Relaxed structures: HfZr2N3

In HfZr2N3, every Hf atom was replaced by Ti or V. Each began in the structure of HfZr2N3, and the atoms and the lattice relaxed within its symmetry.

HfZr2N3 (I4/mmm), relaxed in LDA (VASP):
{"group": "I4/mmm", "cell": {"a": 3.187, "c": 13.531}, "sites": [["Hf", "2a", 0, 0, 0], ["N", "2b", 0, 0, 0.5], ["N", "4e", 0, 0, 0.1632], ["Zr", "4e", 0, 0, 0.3316]]}

TiZr2N3 (I4/mmm), relaxed in LDA (VASP):
{"group": "I4/mmm", "cell": {"a": 3.139, "c": 13.286}, "sites": [["N", "2b", 0, 0, 0.5], ["N", "4e", 0, 0, 0.1634], ["Ti", "2a", 0, 0, 0], ["Zr", "4e", 0, 0, 0.3382]]}

TiZr2N3 (I4/mmm), relaxed in PW91 (SIESTA):
{"group": "I4/mmm", "cell": {"a": 3.192, "c": 13.53}, "sites": [["N", "2b", 0, 0, 0.5], ["N", "4e", 0, 0, 0.1642], ["Ti", "2a", 0, 0, 0], ["Zr", "4e", 0, 0, 0.3391]]}

VZr2N3 (I4/mmm), spin-polarized, not the ground state, unstable to distortion according to a learned potential, relaxed in LDA (VASP) (doubtful):
{"group": "I4/mmm", "cell": {"a": 3.118, "c": 13.235}, "sites": [["N", "2b", 0, 0, 0.5], ["N", "4e", 0, 0, 0.1647], ["V", "2a", 0, 0, 0], ["Zr", "4e", 0, 0, 0.3418]]}

VZr2N3 (I4/mmm), spin-polarized, not the ground state, unstable to distortion according to a learned potential, relaxed in r2SCAN (our DFT code) (doubtful):
{"group": "I4/mmm", "cell": {"a": 3.192, "c": 13.443}, "sites": [["N", "2b", 0, 0, 0.5], ["N", "4e", 0, 0, 0.1651], ["V", "2a", 0, 0, 0], ["Zr", "4e", 0, 0, 0.3424]]}

TiZr2N3 (I4/mmm), held on the lattice of HfZr2N3, relaxed in PBEsol (our DFT code):
{"group": "I4/mmm", "cell": {"a": 3.206, "c": 13.614}, "sites": [["N", "2b", 0, 0, 0.5], ["N", "4e", 0, 0, 0.1641], ["Ti", "2a", 0, 0, 0], ["Zr", "4e", 0, 0, 0.3398]]}

TiZr2N3 (I4/mmm), held on the lattice of HfZr2N3, relaxed in LDA (VASP):
{"group": "I4/mmm", "cell": {"a": 3.187, "c": 13.532}, "sites": [["N", "2b", 0, 0, 0.5], ["N", "4e", 0, 0, 0.1641], ["Ti", "2a", 0, 0, 0], ["Zr", "4e", 0, 0, 0.3397]]}

TiZr2N3 (I4/mmm), held on the lattice of HfZr2N3, relaxed in r2SCAN (our DFT code):
{"group": "I4/mmm", "cell": {"a": 3.227, "c": 13.726}, "sites": [["N", "2b", 0, 0, 0.5], ["N", "4e", 0, 0, 0.165], ["Ti", "2a", 0, 0, 0], ["Zr", "4e", 0, 0, 0.3411]]}
